Trigonal In6P5N from first principles

In6P5N was derived from InN (P63mc) by replacing 83.3% of the N by As in an ordered pattern, then replacing As by P.

Method
Structure relaxed by r2SCAN in the program VASP. Also run on that structure: the hybrid HSE06 (VASP). Relaxed separately: PBEsol (VASP) and the machine-learned potential MACE-MPA-0.

Computing times, on virtual CPUs of a shared Intel Xeon server
Method | k-points | One run
r2SCAN (VASP) | 5×5×5 | 4 min on 4 CPUs
PBEsol (VASP) | 5×5×5 | 4.7 min on 1 CPU
r2SCAN+rVV10 (VASP) | 5×5×5 | 7 min on 2 CPUs
HSE06 (VASP) | 3×3×3 | 4.5 min on 16 CPUs
MACE-MPA-0 | n/a | under 1 s on 1 CPU
One run is the wall time to compute the 12-atom cell from scratch, at fixed geometry with those k-points, plus any analysis of its bands, orbitals and charges, which differs between methods.

The formation energy's elemental references include orthorhombic P.

Structure
The crystal is trigonal (P31m). Its primitive cell in POSCAR format:
In6P5N
1.0
-7.0281 0 0
3.514 -6.0865 0
0 0 6.6513
P N In
5 1 6
Direct
0.3333 0 0.1225
0.6667 0.6667 0.1225
0 0.6531 0.6236
0.3198 0.3333 0.6236
0.6802 0.0136 0.6236
0 0.3333 0.1187
0.3333 0 0.506
0.6667 0.6667 0.506
0 0.3333 0.4484
0 0.6301 0.0084
0.2968 0.3333 0.0084
0.7032 0.0365 0.0084

Stability
At 0 K, MACE-MPA-0 finds no imaginary vibration in a supercell of 24 atoms.

Properties
Property | Method and value
Band gap (eV) | r2SCAN gives 0.35, HSE06 gives 0.73, PBEsol gives 0.00
Formation energy (eV/atom) | r2SCAN gives −0.283, PBEsol gives −0.134, MACE-MPA-0 gives −0.146
Volume per atom (Å³) | r2SCAN gives 23.71, PBEsol gives 23.41, MACE-MPA-0 gives 24.26
Bulk modulus (GPa) | MACE-MPA-0 gives 71
Harmonic-mean electron mass (m_e) | r2SCAN gives 0.056
Harmonic-mean hole mass (m_e) | r2SCAN gives 0.15

In r2SCAN the gap is direct; the valence edge is mainly P p; the conduction edge is mainly In s and P s.